Relaxed structures from a DFT study of Zn on B's site in BN (F-43m)

They can include metastable forms and reference structures, such as a clean host or a free molecule. Learned potentials proposed many of the starting structures, and made any amorphous part.

A periodic cell (B63N64Zn, charge +2, net moment 3 μB), relaxed in DD-RSH-CAM:
128
Lattice="-7.2194 0 7.2194 0 7.2194 7.2194 -7.2194 7.2194 0" pbc="T T T"
B -1.848 1.848 0.008
B -3.61 3.609 0.011
B -5.371 5.37 0.008
Zn -7.219 7.219 0.004
B -1.845 0.006 1.844
B -3.615 1.811 1.811
B -0.004 1.846 1.845
B -5.408 3.603 1.811
B -1.811 3.615 1.811
B -7.215 5.373 1.845
B -3.604 5.407 1.811
B -5.374 7.212 1.845
N -2.708 2.707 2.706
N -4.511 4.511 2.707
N -6.318 6.317 2.707
N -8.12 8.12 2.707
B -3.609 0.016 3.611
B -5.407 1.812 3.602
B -1.81 1.81 3.615
B -7.205 3.609 3.611
B -3.61 3.609 3.609
B -0.014 3.609 3.611
B -9.025 5.412 3.625
B -5.409 5.408 3.615
B -1.812 5.406 3.602
B -7.219 7.219 3.62
B -3.61 7.203 3.611
B -5.413 9.025 3.625
N -4.511 2.708 4.509
N -6.315 4.512 4.511
N -2.708 4.511 4.509
N -8.122 6.316 4.512
N -4.512 6.314 4.511
N -9.926 8.124 4.511
N -6.317 8.121 4.512
N -8.124 9.926 4.511
B -5.374 0.016 5.375
B -7.205 1.845 5.374
B -3.602 1.811 5.407
B -9.026 3.623 5.417
B -5.408 3.616 5.407
B -1.812 3.602 5.407
B -10.815 5.411 5.417
B -7.217 5.417 5.418
B -3.617 5.407 5.407
B -0.015 5.373 5.374
B -9.021 7.221 5.418
B -5.417 7.217 5.418
B -1.845 7.202 5.375
B -7.221 9.021 5.418
B -3.623 9.026 5.417
B -5.412 10.815 5.417
N -6.316 2.71 6.316
N -8.121 4.513 6.316
N -4.512 4.512 6.313
N -9.925 6.317 6.316
N -6.317 6.316 6.316
N -2.71 6.316 6.315
N -11.728 8.122 6.316
N -8.122 8.121 6.316
N -4.513 8.121 6.316
N -9.926 9.926 6.313
N -6.317 9.925 6.316
N -8.122 11.728 6.316
B -5.375 1.844 7.209
B -7.22 3.62 7.22
B -3.61 3.609 7.201
B -9.022 5.416 7.223
B -5.417 5.417 7.218
B -1.844 5.375 7.208
B -10.819 7.219 7.22
B -7.219 7.219 7.22
B -3.62 7.219 7.22
B -9.022 9.021 7.218
B -5.417 9.021 7.223
B -7.219 10.818 7.22
N -8.12 2.709 8.119
N -9.926 4.512 8.123
N -6.316 4.513 8.121
N -11.729 6.318 8.119
N -8.122 6.316 8.121
N -4.513 6.316 8.121
N -9.926 8.121 8.121
N -6.317 8.121 8.121
N -2.709 8.12 8.119
N -11.71 9.948 8.132
N -8.122 9.925 8.121
N -4.513 9.926 8.123
N -9.948 11.709 8.132
N -6.318 11.729 8.119
N -13.377 8.28 8.275
N -8.28 13.376 8.275
B -5.415 3.624 9.028
B -7.222 5.417 9.023
B -3.624 5.414 9.028
B -9.022 7.216 9.023
B -5.417 7.222 9.023
B -10.814 9.024 9.028
B -7.217 9.021 9.023
B -9.024 10.814 9.028
N -8.124 4.512 9.925
N -9.926 6.314 9.925
N -6.317 6.317 9.925
N -11.708 8.129 9.949
N -8.122 8.121 9.925
N -4.512 8.123 9.925
N -13.53 9.95 9.949
N -9.926 9.925 9.928
N -6.315 9.926 9.925
N -11.732 11.732 9.928
N -8.128 11.707 9.949
N -9.949 13.528 9.949
B -5.415 5.413 10.817
B -7.219 7.219 10.819
B -9.024 9.024 10.817
B -10.829 10.829 10.832
N -8.122 6.316 11.728
N -9.945 8.13 11.713
N -6.316 8.122 11.728
N -11.731 9.927 11.733
N -8.13 9.944 11.713
N -13.528 11.712 11.713
N -9.927 11.73 11.733
N -11.713 13.527 11.713
N -8.283 8.282 13.372
N -13.375 13.375 13.372
N -9.947 9.947 13.533
N -11.711 11.71 13.533

A periodic cell (B63N64Zn, charge +2, net moment 3 μB), relaxed in HSE06:
128
Lattice="-7.2194 0 7.2194 0 7.2194 7.2194 -7.2194 7.2194 0" pbc="T T T"
B -1.844 1.844 0.005
B -3.61 3.609 0.01
B -5.375 5.374 0.005
Zn -7.219 7.219 0.008
B -1.842 0.004 1.841
B -3.615 1.811 1.81
B -0.003 1.843 1.842
B -5.409 3.604 1.81
B -1.81 3.615 1.81
B -7.216 5.375 1.842
B -3.604 5.408 1.81
B -5.377 7.214 1.841
N -2.707 2.707 2.706
N -4.512 4.511 2.706
N -6.319 6.317 2.708
N -8.12 8.12 2.707
B -3.609 0.015 3.611
B -5.408 1.811 3.602
B -1.809 1.81 3.614
B -7.205 3.609 3.611
B -3.61 3.609 3.608
B -0.015 3.609 3.611
B -9.025 5.412 3.624
B -5.41 5.409 3.614
B -1.811 5.407 3.602
B -7.219 7.219 3.618
B -3.61 7.203 3.611
B -5.414 9.025 3.624
N -4.511 2.707 4.51
N -6.315 4.511 4.511
N -2.708 4.511 4.51
N -8.122 6.316 4.512
N -4.512 6.314 4.511
N -9.926 8.124 4.511
N -6.316 8.121 4.512
N -8.124 9.926 4.511
B -5.378 0.014 5.378
B -7.206 1.841 5.377
B -3.603 1.811 5.408
B -9.026 3.621 5.418
B -5.408 3.616 5.408
B -1.811 3.602 5.408
B -10.817 5.412 5.418
B -7.217 5.416 5.417
B -3.616 5.407 5.408
B -0.014 5.377 5.377
B -9.022 7.221 5.417
B -5.417 7.216 5.417
B -1.841 7.205 5.378
B -7.222 9.021 5.417
B -3.622 9.026 5.418
B -5.413 10.816 5.418
N -6.316 2.71 6.316
N -8.121 4.513 6.316
N -4.512 4.511 6.314
N -9.926 6.317 6.316
N -6.317 6.316 6.316
N -2.71 6.315 6.316
N -11.728 8.122 6.316
N -8.122 8.121 6.316
N -4.513 8.121 6.316
N -9.927 9.926 6.314
N -6.317 9.925 6.316
N -8.123 11.727 6.316
B -5.377 1.842 7.211
B -7.219 3.619 7.22
B -3.61 3.609 7.201
B -9.022 5.416 7.223
B -5.416 5.416 7.218
B -1.842 5.376 7.211
B -10.82 7.218 7.22
B -7.219 7.219 7.22
B -3.619 7.219 7.22
B -9.022 9.021 7.218
B -5.416 9.022 7.223
B -7.219 10.819 7.22
N -8.12 2.709 8.119
N -9.926 4.512 8.123
N -6.316 4.513 8.121
N -11.729 6.318 8.119
N -8.121 6.316 8.121
N -4.513 6.316 8.121
N -9.926 8.121 8.121
N -6.317 8.121 8.121
N -2.709 8.12 8.119
N -11.709 9.949 8.132
N -8.122 9.925 8.121
N -4.512 9.926 8.123
N -9.948 11.708 8.132
N -6.318 11.728 8.119
N -13.383 8.275 8.268
N -8.275 13.382 8.268
B -5.415 3.623 9.027
B -7.222 5.416 9.023
B -3.623 5.414 9.027
B -9.022 7.216 9.023
B -5.416 7.222 9.023
B -10.815 9.024 9.027
B -7.217 9.021 9.023
B -9.024 10.815 9.027
N -8.124 4.512 9.926
N -9.927 6.314 9.925
N -6.317 6.317 9.925
N -11.709 8.13 9.949
N -8.122 8.121 9.925
N -4.512 8.123 9.925
N -13.529 9.95 9.949
N -9.926 9.925 9.929
N -6.315 9.926 9.925
N -11.732 11.731 9.929
N -8.129 11.707 9.949
N -9.949 13.527 9.949
B -5.415 5.414 10.818
B -7.219 7.219 10.819
B -9.023 9.024 10.818
B -10.829 10.829 10.831
N -8.122 6.316 11.727
N -9.945 8.131 11.713
N -6.316 8.122 11.727
N -11.731 9.927 11.733
N -8.13 9.944 11.714
N -13.528 11.713 11.714
N -9.927 11.73 11.733
N -11.713 13.526 11.713
N -8.276 8.275 13.378
N -13.382 13.382 13.378
N -9.947 9.947 13.533
N -11.711 11.71 13.533
